Relaxed structures: CuCr2O4

In CuCr2O4, every Cu atom was replaced by Mn or Co. Each began in the structure of CuCr2O4, and the atoms and the lattice relaxed within its symmetry.

MnCr2O4 (Fd-3m), held on the lattice of CuCr2O4, spin-polarized, relaxed in PBEsol:
{"group": "Fd-3m", "origin": 2, "cell": {"a": 8.243}, "sites": [["Cr", "16d", 0, 0, 0.5], ["Mn", "8a", 0.125, 0.125, 0.125], ["O", "32e", 0.0126, 0.0126, 0.7374]]}
